Relaxed structures: FeCoNi2B2

In FeCoNi2B2, every Ni atom was replaced by Pd or Pt. Each began in the structure of FeCoNi2B2, and the atoms and the lattice relaxed within its symmetry.

FeCoPd2B2 (Fmm2), held on the lattice of FeCoNi2B2, spin-polarized, relaxed in PBEsol (VASP):
{"group": "Fmm2", "cell": {"a": 4.16, "b": 7.038, "c": 6.972}, "sites": [["B", "8b", 0.25, 0.25, 0.2503], ["Co", "4a", 0, 0, 0.3327], ["Fe", "4a", 0, 0, 0.666], ["Pd", "8c", 0, 0.1661, 0.0004]]}
